Relaxed structures: CdAl2O4

In CdAl2O4, a fraction x of the Cd atoms was replaced by Mn. Every composition used one cell of 14 atoms with 2 of these sites, and the atoms and the lattice relaxed.

CdAl2O4 (Fd-3m), relaxed in HSE06 (VASP):
{"group": "Fd-3m", "origin": 2, "cell": {"a": 8.383}, "sites": [["Al", "16d", 0, 0, 0.5], ["Cd", "8a", 0.125, 0.125, 0.125], ["O", "32e", 0.0203, 0.0203, 0.7297]]}

CdAl2O4 (Fd-3m), relaxed in LDA (GPAW):
{"group": "Fd-3m", "origin": 2, "cell": {"a": 8.31}, "sites": [["Al", "16d", 0, 0, 0.5], ["Cd", "8a", 0.125, 0.125, 0.125], ["O", "32e", 0.0196, 0.0196, 0.7304]]}

CdAl2O4 (Fd-3m), relaxed in SCAN (VASP):
{"group": "Fd-3m", "origin": 2, "cell": {"a": 8.371}, "sites": [["Al", "16d", 0, 0, 0.5], ["Cd", "8a", 0.125, 0.125, 0.125], ["O", "32e", 0.0205, 0.0205, 0.7295]]}

CdAl2O4 (Fd-3m), relaxed in TM (VASP):
{"group": "Fd-3m", "origin": 2, "cell": {"a": 8.402}, "sites": [["Al", "16d", 0, 0, 0.5], ["Cd", "8a", 0.125, 0.125, 0.125], ["O", "32e", 0.0206, 0.0206, 0.7294]]}

MnCdAl4O8 (F-43m), spin-polarized, relaxed in PBEsol (VASP):
{"group": "F-43m", "cell": {"a": 8.297}, "sites": [["Al", "16e", 0.1253, 0.1253, 0.8747], ["Cd", "4b", 0, 0, 0.5], ["Mn", "4c", 0.25, 0.25, 0.25], ["O", "16e", 0.109, 0.109, 0.109], ["O", "16e", 0.1451, 0.1451, 0.6451]]}

MnCdAl4O8 (F-43m), spin-polarized, relaxed in r2SCAN (VASP):
{"group": "F-43m", "cell": {"a": 8.294}, "sites": [["Al", "16e", 0.1253, 0.1253, 0.8747], ["Cd", "4b", 0, 0, 0.5], ["Mn", "4c", 0.25, 0.25, 0.25], ["O", "16e", 0.1084, 0.1084, 0.1084], ["O", "16e", 0.1454, 0.1454, 0.6454]]}

MnCdAl4O8 (F-43m), spin-polarized, relaxed in LDA (GPAW):
{"group": "F-43m", "cell": {"a": 8.224}, "sites": [["Al", "16e", 0.1253, 0.1253, 0.8747], ["Cd", "4b", 0, 0, 0.5], ["Mn", "4c", 0.25, 0.25, 0.25], ["O", "16e", 0.1092, 0.1092, 0.1092], ["O", "16e", 0.1445, 0.1445, 0.6445]]}

MnCdAl4O8 (F-43m), spin-polarized, relaxed in SCAN (VASP):
{"group": "F-43m", "cell": {"a": 8.278}, "sites": [["Al", "16e", 0.1253, 0.1253, 0.8748], ["Cd", "4b", 0, 0, 0.5], ["Mn", "4c", 0.25, 0.25, 0.25], ["O", "16e", 0.1085, 0.1085, 0.1085], ["O", "16e", 0.1454, 0.1454, 0.6454]]}

MnCdAl4O8 (F-43m), spin-polarized, relaxed in TM (VASP):
{"group": "F-43m", "cell": {"a": 8.307}, "sites": [["Al", "16e", 0.1253, 0.1253, 0.8747], ["Cd", "4b", 0, 0, 0.5], ["Mn", "4c", 0.25, 0.25, 0.25], ["O", "16e", 0.1085, 0.1085, 0.1085], ["O", "16e", 0.1455, 0.1455, 0.6455]]}

MnAl2O4 (Fd-3m), spin-polarized, not the ground state, relaxed in HSE06 (VASP):
{"group": "Fd-3m", "origin": 2, "cell": {"a": 8.201}, "sites": [["Al", "16d", 0, 0, 0.5], ["Mn", "8a", 0.125, 0.125, 0.125], ["O", "32e", 0.0165, 0.0165, 0.7335]]}

MnAl2O4 (Fd-3m), spin-polarized, not the ground state, relaxed in SCAN (VASP):
{"group": "Fd-3m", "origin": 2, "cell": {"a": 8.184}, "sites": [["Al", "16d", 0, 0, 0.5], ["Mn", "8a", 0.125, 0.125, 0.125], ["O", "32e", 0.0163, 0.0163, 0.7337]]}
